Relaxed structures: TaMo4

Biaxial strain was applied to TaMo4 in the (001) plane. Positive strain is tensile. The atoms and the rest of the lattice relaxed, so that the only stress is the imposed one.

TaMo4 (I4/m), relaxed in AM05 (VASP):
{"group": "I4/m", "cell": {"a": 7.051, "c": 3.154}, "sites": [["Mo", "8h", 0.1008, 0.6968, 0.5], ["Ta", "2a", 0, 0, 0]]}

TaMo4 (I4/m), relaxed in OFR2 (VASP):
{"group": "I4/m", "cell": {"a": 7.077, "c": 3.165}, "sites": [["Mo", "8h", 0.101, 0.6967, 0.5], ["Ta", "2a", 0, 0, 0]]}

TaMo4 (I4/m), relaxed in r2SCAN+SOC (our DFT code):
{"group": "I4/m", "cell": {"a": 7.106, "c": 3.177}, "sites": [["Mo", "8h", 0.1013, 0.6966, 0.5], ["Ta", "2a", 0, 0, 0]]}

TaMo4 (I4/m), relaxed in HSE06 (our DFT code):
{"group": "I4/m", "cell": {"a": 7.081, "c": 3.162}, "sites": [["Mo", "8h", 0.1014, 0.6958, 0.5], ["Ta", "2a", 0, 0, 0]]}

TaMo4 (I4/m), relaxed in HSEsol (our DFT code):
{"group": "I4/m", "cell": {"a": 7.038, "c": 3.142}, "sites": [["Mo", "8h", 0.1012, 0.696, 0.5], ["Ta", "2a", 0, 0, 0]]}

TaMo4 (I4/m), +1.2% biaxial strain in the (001) plane, relaxed in r2SCAN (our DFT code):
{"group": "I4/m", "cell": {"a": 7.191, "c": 3.153}, "sites": [["Mo", "8h", 0.1012, 0.6964, 0.5], ["Ta", "2a", 0, 0, 0]]}

TaMo4 (I4/m), +1.2% biaxial strain in the (001) plane, relaxed in PBEsol (our DFT code):
{"group": "I4/m", "cell": {"a": 7.143, "c": 3.133}, "sites": [["Mo", "8h", 0.1009, 0.6967, 0.5], ["Ta", "2a", 0, 0, 0]]}

TaMo4 (I4/m), +1.2% biaxial strain in the (001) plane, relaxed in r2SCAN+SOC (our DFT code):
{"group": "I4/m", "cell": {"a": 7.192, "c": 3.152}, "sites": [["Mo", "8h", 0.1013, 0.6964, 0.5], ["Ta", "2a", 0, 0, 0]]}

TaMo4 (I4/m), +1.2% biaxial strain in the (001) plane, relaxed in HSE06 (our DFT code):
{"group": "I4/m", "cell": {"a": 7.166, "c": 3.139}, "sites": [["Mo", "8h", 0.1014, 0.6955, 0.5], ["Ta", "2a", 0, 0, 0]]}

TaMo4 (I4/m), +2.4% biaxial strain in the (001) plane, relaxed in r2SCAN (our DFT code):
{"group": "I4/m", "cell": {"a": 7.276, "c": 3.13}, "sites": [["Mo", "8h", 0.1013, 0.6962, 0.5], ["Ta", "2a", 0, 0, 0]]}

TaMo4 (I4/m), +2.4% biaxial strain in the (001) plane, relaxed in PBEsol (our DFT code):
{"group": "I4/m", "cell": {"a": 7.228, "c": 3.108}, "sites": [["Mo", "8h", 0.1009, 0.6965, 0.5], ["Ta", "2a", 0, 0, 0]]}

TaMo4 (I4/m), +2.4% biaxial strain in the (001) plane, relaxed in r2SCAN+SOC (our DFT code):
{"group": "I4/m", "cell": {"a": 7.277, "c": 3.129}, "sites": [["Mo", "8h", 0.1014, 0.6962, 0.5], ["Ta", "2a", 0, 0, 0]]}

TaMo4 (I4/m), +2.4% biaxial strain in the (001) plane, relaxed in HSE06 (our DFT code):
{"group": "I4/m", "cell": {"a": 7.251, "c": 3.117}, "sites": [["Mo", "8h", 0.1015, 0.6953, 0.5], ["Ta", "2a", 0, 0, 0]]}

TaMo4 (I4/m), +3.6% biaxial strain in the (001) plane, relaxed in r2SCAN (our DFT code):
{"group": "I4/m", "cell": {"a": 7.361, "c": 3.107}, "sites": [["Mo", "8h", 0.1014, 0.6959, 0.5], ["Ta", "2a", 0, 0, 0]]}

TaMo4 (I4/m), +3.6% biaxial strain in the (001) plane, relaxed in PBEsol (our DFT code):
{"group": "I4/m", "cell": {"a": 7.312, "c": 3.084}, "sites": [["Mo", "8h", 0.1011, 0.6962, 0.5], ["Ta", "2a", 0, 0, 0]]}

TaMo4 (I4/m), +3.6% biaxial strain in the (001) plane, relaxed in AM05 (VASP):
{"group": "I4/m", "cell": {"a": 7.305, "c": 3.082}, "sites": [["Mo", "8h", 0.1011, 0.6962, 0.5], ["Ta", "2a", 0, 0, 0]]}

TaMo4 (I4/m), +3.6% biaxial strain in the (001) plane, relaxed in OFR2 (VASP):
{"group": "I4/m", "cell": {"a": 7.331, "c": 3.091}, "sites": [["Mo", "8h", 0.1013, 0.6961, 0.5], ["Ta", "2a", 0, 0, 0]]}

TaMo4 (I4/m), +3.6% biaxial strain in the (001) plane, relaxed in r2SCAN+SOC (our DFT code):
{"group": "I4/m", "cell": {"a": 7.362, "c": 3.106}, "sites": [["Mo", "8h", 0.1016, 0.696, 0.5], ["Ta", "2a", 0, 0, 0]]}

TaMo4 (I4/m), +3.6% biaxial strain in the (001) plane, relaxed in HSE06 (our DFT code):
{"group": "I4/m", "cell": {"a": 7.336, "c": 3.095}, "sites": [["Mo", "8h", 0.1015, 0.6949, 0.5], ["Ta", "2a", 0, 0, 0]]}

TaMo4 (I4/m), +3.6% biaxial strain in the (001) plane, relaxed in HSEsol (our DFT code):
{"group": "I4/m", "cell": {"a": 7.291, "c": 3.075}, "sites": [["Mo", "8h", 0.1014, 0.6951, 0.5], ["Ta", "2a", 0, 0, 0]]}

TaMo4 (I4/m), +3.6% biaxial strain in the (001) plane, relaxed in LDA (SIESTA):
{"group": "I4/m", "cell": {"a": 7.278, "c": 3.067}, "sites": [["Mo", "8h", 0.1008, 0.6969, 0.5], ["Ta", "2a", 0, 0, 0]]}

TaMo4 (I4/m), +3.6% biaxial strain in the (001) plane, other dimensions held, relaxed in r2SCAN (our DFT code):
{"group": "I4/m", "cell": {"a": 7.361, "c": 3.178}, "sites": [["Mo", "8h", 0.1013, 0.696, 0.5], ["Ta", "2a", 0, 0, 0]]}

TaMo4 (I4/m), +3.6% biaxial strain in the (001) plane, other dimensions held, relaxed in PBEsol (our DFT code):
{"group": "I4/m", "cell": {"a": 7.312, "c": 3.157}, "sites": [["Mo", "8h", 0.101, 0.6963, 0.5], ["Ta", "2a", 0, 0, 0]]}

TaMo4 (I4/m), +3.6% biaxial strain in the (001) plane, other dimensions held, relaxed in r2SCAN+SOC (our DFT code):
{"group": "I4/m", "cell": {"a": 7.362, "c": 3.177}, "sites": [["Mo", "8h", 0.1015, 0.696, 0.5], ["Ta", "2a", 0, 0, 0]]}

TaMo4 (I4/m), +3.6% biaxial strain in the (001) plane, other dimensions held, relaxed in HSE06 (our DFT code):
{"group": "I4/m", "cell": {"a": 7.336, "c": 3.162}, "sites": [["Mo", "8h", 0.1015, 0.695, 0.5], ["Ta", "2a", 0, 0, 0]]}
